Relaxed structures: Li2CdSiO4

One point defect at a time was put into strained Li2CdSiO4: Li vacancy; O vacancy (5-fold site). The perfect cell has 24 atoms. Its lattice was held, and the atoms relaxed.

Li2CdSiO4 (C2/m), under -2.4% of biaxial strain in the (001) plane (on the ordered crystal's own axes), relaxed in PBEsol (VASP):
{"group": "C2/m", "cell": {"a": 9.44, "b": 2.759, "c": 5.758, "beta": 95.72}, "sites": [["Cd", "2c", 0, 0, 0.5], ["Li", "4i", 0.2383, 0, 0.192], ["O", "4i", 0.109, 0, 0.8961], ["O", "4i", 0.1098, 0.5, 0.2686], ["Si", "2b", 0, 0.5, 0]]}

A neutral Li vacancy in Li2CdSiO4 (C2/m), under -2.4% of biaxial strain in the (001) plane (on the ordered crystal's own axes), 24-atom cell, spin-polarized, relaxed in PBEsol (VASP):
23
Lattice="0.5408 0.158 -5.7303 5.6914 -2.6493 -0.0084 -3.3703 -5.2964 0.0084" pbc="T T T"
Si 2.457 -6.481 -5.725
Si 1.711 -3.812 -5.728
Si 0.903 -1.161 -5.725
O 1.035 -5.439 -5.129
O 0.265 -2.805 -5.129
O 5.187 -2.797 -5.146
Li 4.172 -4.517 -4.743
Li 3.405 -1.893 -4.743
Li -0.756 -4.533 -4.578
O 3.305 -6.244 -4.159
O 2.573 -3.56 -4.2
O 1.746 -0.904 -4.159
Cd 5.747 -2.633 -2.919
Cd 1.977 -5.165 -2.794
Cd 1.207 -2.529 -2.794
O 1.081 -6.826 -1.56
O 0.341 -4.212 -1.563
O -0.442 -1.611 -1.56
Li -0.536 -5.914 -1.103
Li -1.314 -3.25 -1.103
O -2.35 -4.998 -0.577
O 2.567 -5.045 -0.564
O 1.769 -2.312 -0.564

A neutral O vacancy (5-fold site) in Li2CdSiO4 (C2/m), under -2.4% of biaxial strain in the (001) plane (on the ordered crystal's own axes), 24-atom cell, relaxed in PBEsol (VASP):
23
Lattice="0.5408 0.158 -5.7303 5.6914 -2.6493 -0.0084 -3.3703 -5.2964 0.0084" pbc="T T T"
Si 2.335 -6.436 -5.717
Si 0.825 -1.265 -5.717
O 5.191 -2.795 -5.236
O 0.984 -5.454 -5.131
O 0.214 -2.82 -5.131
Li -0.762 -4.535 -4.609
Li 4.093 -4.526 -4.619
Li 3.334 -1.928 -4.619
O 3.32 -6.265 -4.331
O 1.747 -0.879 -4.331
O 2.484 -3.586 -4.171
Cd 1.808 -5.286 -2.88
Cd 0.999 -2.518 -2.88
Cd -2.485 -5.038 -2.386
O 1.092 -6.874 -1.555
O -0.459 -1.565 -1.555
O 0.285 -4.229 -1.536
Li 3.649 -3.246 -1.21
Li -0.464 -5.971 -1.092
Li -1.284 -3.163 -1.092
O 2.549 -4.966 -0.601
O 1.796 -2.389 -0.601
Si 1.16 -3.973 -0.033
